Relaxed structures: Ca6NiSb2

Films of Ca6NiSb2 with (10-10) faces were cut to different thicknesses. Each has the bulk's composition, and bare surfaces. Indices refer to the conventional cell of the ordered crystal (P-62m). The in-plane lattice was held at the bulk's, and all atoms relaxed.

The (10-10) surface of Ca6NiSb2 (P-62m), 7.1 Å film, relaxed in r2SCAN:
9
Lattice="8.2983 0 0 0 4.4724 0 0 0 18.8049" pbc="T T F"
Ca 2.066 0 6.567
Sb 0.094 2.236 7.156
Ca 5.29 2.236 7.516
Ni 4.188 0 9.402
Ca 7.641 0 9.402
Ca 2.314 2.236 9.402
Ca 5.29 2.236 11.289
Sb 0.094 2.236 11.649
Ca 2.066 0 12.238

The (10-10) surface of Ca6NiSb2 (P-62m), 7.1 Å film, relaxed in PBEsol:
9
Lattice="8.2171 0 0 0 4.4 0 0 0 18.8049" pbc="T T F"
Ca 2.077 0 6.61
Sb 0.087 2.2 7.166
Ca 5.226 2.2 7.554
Ni 4.149 0 9.402
Ca 7.557 0 9.402
Ca 2.274 2.2 9.402
Ca 5.226 2.2 11.251
Sb 0.087 2.2 11.639
Ca 2.077 0 12.195

The (10-10) surface of Ca6NiSb2 (P-62m), 14.2 Å film, relaxed in r2SCAN:
18
Lattice="8.2983 0 0 0 4.4724 0 0 0 25.9216" pbc="T T F"
Ca 1.968 0 6.618
Sb 8.27 2.236 7.245
Ca 5.193 2.236 7.406
Ni 4.136 0 9.335
Ca 7.616 0 9.44
Ca 2.226 2.236 9.393
Ca 5.268 2.236 11.019
Sb 0.1 2.236 11.855
Ca 2.565 0 12.31
Ca 6.714 0 13.612
Sb 4.249 2.236 14.066
Ca 1.119 2.236 14.903
Ca 3.467 0 16.482
Ca 6.375 2.236 16.529
Ni 8.285 0 16.587
Ca 1.044 2.236 18.516
Sb 4.121 2.236 18.677
Ca 6.117 0 19.304

The (10-10) surface of Ca6NiSb2 (P-62m), 14.2 Å film, relaxed in PBEsol:
18
Lattice="8.2171 0 0 0 4.4 0 0 0 25.9216" pbc="T T F"
Ca 1.995 0 6.698
Sb 8.198 2.2 7.287
Ca 5.14 2.2 7.47
Ni 4.099 0 9.332
Ca 2.2 2.2 9.435
Ca 7.527 0 9.467
Ca 5.203 2.2 11.032
Sb 0.088 2.2 11.861
Ca 2.527 0 12.318
Ca 6.636 0 13.603
Sb 4.197 2.2 14.061
Ca 1.095 2.2 14.89
Ca 3.419 0 16.454
Ca 6.308 2.2 16.486
Ni 8.208 0 16.59
Ca 1.031 2.2 18.451
Sb 4.089 2.2 18.635
Ca 6.103 0 19.224

The (10-10) surface of Ca6NiSb2 (P-62m), 21.4 Å film, relaxed in r2SCAN:
27
Lattice="8.2983 0 0 0 4.4724 0 0 0 33.0382" pbc="T T F"
Ca 1.929 0 6.564
Sb 8.238 2.236 7.189
Ca 5.159 2.236 7.382
Ni 4.104 0 9.318
Ca 2.19 2.236 9.348
Ca 7.572 0 9.394
Ca 5.225 2.236 11.012
Sb 0.062 2.236 11.776
Ca 2.526 0 12.284
Ca 6.678 0 13.594
Sb 4.224 2.236 14.091
Ca 1.085 2.236 14.788
Ni 0.076 0 16.519
Ca 3.472 0 16.519
Ca 6.35 2.236 16.519
Ca 1.085 2.236 18.25
Sb 4.224 2.236 18.947
Ca 6.678 0 19.444
Ca 2.526 0 20.755
Sb 0.062 2.236 21.262
Ca 5.225 2.236 22.026
Ca 7.572 0 23.644
Ni 4.104 0 23.721
Ca 2.19 2.236 23.69
Ca 5.159 2.236 25.656
Sb 8.238 2.236 25.849
Ca 1.929 0 26.474

The (10-10) surface of Ca6NiSb2 (P-62m), 21.4 Å film, relaxed in PBEsol:
27
Lattice="8.2171 0 0 0 4.4 0 0 0 33.0382" pbc="T T F"
Ca 1.962 0 6.681
Sb 8.17 2.2 7.267
Ca 5.109 2.2 7.48
Ni 4.068 0 9.344
Ca 2.167 2.2 9.425
Ca 7.487 0 9.456
Ca 5.163 2.2 11.057
Sb 0.053 2.2 11.817
Ca 2.495 0 12.321
Ca 6.607 0 13.625
Sb 4.177 2.2 14.115
Ca 1.065 2.2 14.806
Ni 0.07 0 16.519
Ca 3.42 0 16.519
Ca 6.285 2.2 16.519
Ca 1.065 2.2 18.232
Sb 4.177 2.2 18.923
Ca 6.607 0 19.414
Ca 2.495 0 20.717
Sb 0.053 2.2 21.221
Ca 5.163 2.2 21.981
Ca 7.487 0 23.582
Ca 2.167 2.2 23.613
Ni 4.068 0 23.694
Ca 5.109 2.2 25.558
Sb 8.17 2.2 25.771
Ca 1.962 0 26.357
